Relaxed structures: InS

In a sheet of InS, a fraction x of the S atoms was replaced by Te. Every composition used one cell of 8 atoms with 4 of these sites, and the atoms and the in-plane lattice relaxed.

A sheet of In4TeS3, relaxed in PBEsol (VASP):
8
Lattice="1.9789 5.5033 0 -7.9403 0.0089 0 0 0 16.2304" pbc="T T F"
Te -5.96 2.414 6.195
S -1.983 2.369 6.643
In -3.938 1.332 7.838
In -0.036 1.349 7.868
In -1.982 4.146 8.502
In -5.966 4.18 8.487
S -3.992 3.127 9.679
S 0.012 3.131 9.71

A sheet of In2TeS, relaxed in PBEsol (VASP):
8
Lattice="2.0186 5.5336 0 -8.1219 0.0176 0 0 0 16.3121" pbc="T T F"
Te -2.051 2.414 6.198
S -6.075 2.394 6.672
In 0.033 1.347 7.809
In -4.099 1.349 7.853
In -6.136 4.204 8.503
In -2.005 4.202 8.459
S -0.028 3.157 9.64
Te -4.052 3.138 10.114

A sheet of In4Te3S, relaxed in PBEsol (VASP):
8
Lattice="2.0817 5.588 0 -8.3603 0.0122 0 0 0 16.3938" pbc="T T F"
Te -6.284 2.44 6.318
Te -2.078 2.385 6.376
In 0.032 1.336 7.946
In -4.216 1.355 7.923
In -6.2 4.247 8.565
In -2.172 4.246 8.587
S -4.193 3.19 9.724
Te -0.003 3.202 10.136
